Relaxed structures: BaIr2BP

In BaIr2BP, every Ir atom was replaced by Cu, Ru or Au. Each began in the structure of BaIr2BP, and the atoms and the lattice relaxed within its symmetry.

BaIr2BP (I4mm), relaxed in LDA (GPAW):
{"group": "I4mm", "cell": {"a": 3.894, "c": 11.777}, "sites": [["B", "2a", 0, 0, 0.3246], ["Ba", "2a", 0, 0, 0.9998], ["Ir", "4b", 0, 0.5, 0.2535], ["P", "2a", 0, 0, 0.6459]]}

BaIr2BP (I4mm), relaxed in r2SCAN+D3(BJ)-ATM (our DFT code):
{"group": "I4mm", "cell": {"a": 3.932, "c": 11.975}, "sites": [["B", "2a", 0, 0, 0.3233], ["Ba", "2a", 0, 0, 0.0002], ["Ir", "4b", 0, 0.5, 0.2529], ["P", "2a", 0, 0, 0.6481]]}

BaIr2BP (I4mm), relaxed in OFR2 (VASP):
{"group": "I4mm", "cell": {"a": 3.934, "c": 11.865}, "sites": [["B", "2a", 0, 0, 0.3253], ["Ba", "2a", 0, 0, 0], ["Ir", "4b", 0, 0.5, 0.253], ["P", "2a", 0, 0, 0.6461]]}

BaIr2BP (I4mm), relaxed in HISS (our DFT code):
{"group": "I4mm", "cell": {"a": 3.917, "c": 12.005}, "sites": [["B", "2a", 0, 0, 0.32], ["Ba", "2a", 0, 0, 0.0016], ["Ir", "4b", 0, 0.5, 0.2529], ["P", "2a", 0, 0, 0.65]]}

BaIr2BP (I4mm), relaxed in vdW-DF (SIESTA):
{"group": "I4mm", "cell": {"a": 4.017, "c": 12.094}, "sites": [["B", "2a", 0, 0, 0.3229], ["Ba", "2a", 0, 0, 0.9998], ["Ir", "4b", 0, 0.5, 0.2542], ["P", "2a", 0, 0, 0.6463]]}

BaCu2BP (I4mm), relaxed in PBEsol (our DFT code):
{"group": "I4mm", "cell": {"a": 3.867, "c": 11.407}, "sites": [["B", "2a", 0, 0, 0.3235], ["Ba", "2a", 0, 0, 0.9962], ["Cu", "4b", 0, 0.5, 0.2565], ["P", "2a", 0, 0, 0.6447]]}

BaCu2BP (I4mm), relaxed in LDA (GPAW):
{"group": "I4mm", "cell": {"a": 3.842, "c": 11.334}, "sites": [["B", "2a", 0, 0, 0.3228], ["Ba", "2a", 0, 0, 0.9958], ["Cu", "4b", 0, 0.5, 0.2568], ["P", "2a", 0, 0, 0.6451]]}

BaCu2BP (I4mm), relaxed in r2SCAN+D3(BJ)-ATM (our DFT code):
{"group": "I4mm", "cell": {"a": 3.882, "c": 11.603}, "sites": [["B", "2a", 0, 0, 0.3218], ["Ba", "2a", 0, 0, 0.9961], ["Cu", "4b", 0, 0.5, 0.2564], ["P", "2a", 0, 0, 0.6466]]}

BaCu2BP (I4mm), relaxed in OFR2 (VASP):
{"group": "I4mm", "cell": {"a": 3.884, "c": 11.464}, "sites": [["B", "2a", 0, 0, 0.3241], ["Ba", "2a", 0, 0, 0.9961], ["Cu", "4b", 0, 0.5, 0.2564], ["P", "2a", 0, 0, 0.6445]]}

BaCu2BP (I4mm), relaxed in HSE06 (our DFT code):
{"group": "I4mm", "cell": {"a": 3.931, "c": 11.532}, "sites": [["B", "2a", 0, 0, 0.3227], ["Ba", "2a", 0, 0, 0.9972], ["Cu", "4b", 0, 0.5, 0.2563], ["P", "2a", 0, 0, 0.645]]}

BaCu2BP (I4mm), relaxed in HISS (our DFT code):
{"group": "I4mm", "cell": {"a": 3.923, "c": 11.53}, "sites": [["B", "2a", 0, 0, 0.3226], ["Ba", "2a", 0, 0, 0.9971], ["Cu", "4b", 0, 0.5, 0.256], ["P", "2a", 0, 0, 0.6456]]}

BaCu2BP (I4mm), relaxed in vdW-DF (SIESTA):
{"group": "I4mm", "cell": {"a": 4.015, "c": 11.691}, "sites": [["B", "2a", 0, 0, 0.3241], ["Ba", "2a", 0, 0, 0.9962], ["Cu", "4b", 0, 0.5, 0.2578], ["P", "2a", 0, 0, 0.6416]]}

BaRu2BP (I4mm), relaxed in LDA (GPAW):
{"group": "I4mm", "cell": {"a": 3.981, "c": 11.293}, "sites": [["B", "2a", 0, 0, 0.3135], ["Ba", "2a", 0, 0, 0.9957], ["P", "2a", 0, 0, 0.6587], ["Ru", "4b", 0, 0.5, 0.2548]]}

BaRu2BP (I4mm), relaxed in r2SCAN+D3(BJ)-ATM (our DFT code):
{"group": "I4mm", "cell": {"a": 4.029, "c": 11.464}, "sites": [["B", "2a", 0, 0, 0.3115], ["Ba", "2a", 0, 0, 0.9959], ["P", "2a", 0, 0, 0.661], ["Ru", "4b", 0, 0.5, 0.2545]]}

BaRu2BP (I4mm), relaxed in OFR2 (VASP):
{"group": "I4mm", "cell": {"a": 4.024, "c": 11.391}, "sites": [["B", "2a", 0, 0, 0.313], ["Ba", "2a", 0, 0, 0.9959], ["P", "2a", 0, 0, 0.6594], ["Ru", "4b", 0, 0.5, 0.2546]]}

BaRu2BP (I4mm), relaxed in HSE06 (our DFT code):
{"group": "I4mm", "cell": {"a": 4.049, "c": 11.358}, "sites": [["B", "2a", 0, 0, 0.3078], ["Ba", "2a", 0, 0, 0.9951], ["P", "2a", 0, 0, 0.6653], ["Ru", "4b", 0, 0.5, 0.2546]]}

BaRu2BP (I4mm), relaxed in HISS (our DFT code):
{"group": "I4mm", "cell": {"a": 4.054, "c": 11.28}, "sites": [["B", "2a", 0, 0, 0.3055], ["Ba", "2a", 0, 0, 0.9952], ["P", "2a", 0, 0, 0.6677], ["Ru", "4b", 0, 0.5, 0.2546]]}

BaRu2BP (I4mm), relaxed in vdW-DF (SIESTA):
{"group": "I4mm", "cell": {"a": 4.115, "c": 11.629}, "sites": [["B", "2a", 0, 0, 0.3112], ["Ba", "2a", 0, 0, 0.9961], ["P", "2a", 0, 0, 0.6595], ["Ru", "4b", 0, 0.5, 0.2553]]}

BaAu2BP (I4mm), unstable to distortion according to a learned potential, relaxed in PBEsol (our DFT code):
{"group": "I4mm", "cell": {"a": 4.172, "c": 12.617}, "sites": [["Au", "4b", 0, 0.5, 0.289], ["B", "2a", 0, 0, 0.343], ["Ba", "2a", 0, 0, 0.0675], ["P", "2a", 0, 0, 0.4889]]}

BaAu2BP (I4mm), unstable to distortion according to a learned potential, relaxed in LDA (GPAW):
{"group": "I4mm", "cell": {"a": 4.159, "c": 12.455}, "sites": [["Au", "4b", 0, 0.5, 0.2885], ["B", "2a", 0, 0, 0.3433], ["Ba", "2a", 0, 0, 0.0673], ["P", "2a", 0, 0, 0.4899]]}

BaAu2BP (I4mm), unstable to distortion according to a learned potential, relaxed in r2SCAN+D3(BJ)-ATM (our DFT code):
{"group": "I4mm", "cell": {"a": 4.203, "c": 12.764}, "sites": [["Au", "4b", 0, 0.5, 0.2889], ["B", "2a", 0, 0, 0.3438], ["Ba", "2a", 0, 0, 0.068], ["P", "2a", 0, 0, 0.4877]]}

BaAu2BP (I4mm), unstable to distortion according to a learned potential, relaxed in OFR2 (VASP):
{"group": "I4mm", "cell": {"a": 4.193, "c": 12.643}, "sites": [["Au", "4b", 0, 0.5, 0.2884], ["B", "2a", 0, 0, 0.3438], ["Ba", "2a", 0, 0, 0.0672], ["P", "2a", 0, 0, 0.4896]]}

BaAu2BP (I4mm), unstable to distortion according to a learned potential, relaxed in HSE06 (our DFT code):
{"group": "I4mm", "cell": {"a": 4.237, "c": 12.831}, "sites": [["Au", "4b", 0, 0.5, 0.2904], ["B", "2a", 0, 0, 0.3434], ["Ba", "2a", 0, 0, 0.0673], ["P", "2a", 0, 0, 0.486]]}

BaAu2BP (I4mm), unstable to distortion according to a learned potential, relaxed in HISS (our DFT code):
{"group": "I4mm", "cell": {"a": 4.221, "c": 12.867}, "sites": [["Au", "4b", 0, 0.5, 0.2903], ["B", "2a", 0, 0, 0.3437], ["Ba", "2a", 0, 0, 0.0683], ["P", "2a", 0, 0, 0.4848]]}

BaAu2BP (I4mm), unstable to distortion according to a learned potential, relaxed in vdW-DF (SIESTA) (doubtful: it relaxed to a cell whose proportions differ from the given one's by over 8%):
{"group": "I4mm", "cell": {"a": 4.385, "c": 12.418}, "sites": [["Au", "4b", 0, 0.5, 0.2897], ["B", "2a", 0, 0, 0.3449], ["Ba", "2a", 0, 0, 0.0573], ["P", "2a", 0, 0, 0.4958]]}

BaCu2BP (I4mm), held on the lattice of BaIr2BP, relaxed in r2SCAN (our DFT code):
{"group": "I4mm", "cell": {"a": 3.941, "c": 12.061}, "sites": [["B", "2a", 0, 0, 0.3175], ["Ba", "2a", 0, 0, 0.9977], ["Cu", "4b", 0, 0.5, 0.2562], ["P", "2a", 0, 0, 0.6498]]}

BaCu2BP (I4mm), held on the lattice of BaIr2BP, relaxed in PBEsol (our DFT code):
{"group": "I4mm", "cell": {"a": 3.92, "c": 11.816}, "sites": [["B", "2a", 0, 0, 0.3189], ["Ba", "2a", 0, 0, 0.9976], ["Cu", "4b", 0, 0.5, 0.2563], ["P", "2a", 0, 0, 0.6482]]}

BaCu2BP (I4mm), held on the lattice of BaIr2BP, relaxed in LDA (GPAW):
{"group": "I4mm", "cell": {"a": 3.894, "c": 11.775}, "sites": [["B", "2a", 0, 0, 0.318], ["Ba", "2a", 0, 0, 0.9971], ["Cu", "4b", 0, 0.5, 0.2567], ["P", "2a", 0, 0, 0.6488]]}

BaCu2BP (I4mm), held on the lattice of BaIr2BP, relaxed in r2SCAN+D3(BJ)-ATM (our DFT code):
{"group": "I4mm", "cell": {"a": 3.932, "c": 11.975}, "sites": [["B", "2a", 0, 0, 0.3182], ["Ba", "2a", 0, 0, 0.9974], ["Cu", "4b", 0, 0.5, 0.2563], ["P", "2a", 0, 0, 0.6493]]}

BaCu2BP (I4mm), held on the lattice of BaIr2BP, relaxed in OFR2 (VASP):
{"group": "I4mm", "cell": {"a": 3.934, "c": 11.865}, "sites": [["B", "2a", 0, 0, 0.3199], ["Ba", "2a", 0, 0, 0.9975], ["Cu", "4b", 0, 0.5, 0.2562], ["P", "2a", 0, 0, 0.6476]]}

BaCu2BP (I4mm), held on the lattice of BaIr2BP, relaxed in HSE06 (our DFT code):
{"group": "I4mm", "cell": {"a": 3.927, "c": 12.007}, "sites": [["B", "2a", 0, 0, 0.3199], ["Ba", "2a", 0, 0, 0.9983], ["Cu", "4b", 0, 0.5, 0.2562], ["P", "2a", 0, 0, 0.6468]]}

BaCu2BP (I4mm), held on the lattice of BaIr2BP, relaxed in HISS (our DFT code):
{"group": "I4mm", "cell": {"a": 3.918, "c": 12.005}, "sites": [["B", "2a", 0, 0, 0.3198], ["Ba", "2a", 0, 0, 0.9983], ["Cu", "4b", 0, 0.5, 0.2559], ["P", "2a", 0, 0, 0.6474]]}

BaCu2BP (I4mm), held on the lattice of BaIr2BP, relaxed in vdW-DF (SIESTA):
{"group": "I4mm", "cell": {"a": 4.018, "c": 12.093}, "sites": [["B", "2a", 0, 0, 0.3212], ["Ba", "2a", 0, 0, 0.9972], ["Cu", "4b", 0, 0.5, 0.2577], ["P", "2a", 0, 0, 0.6436]]}
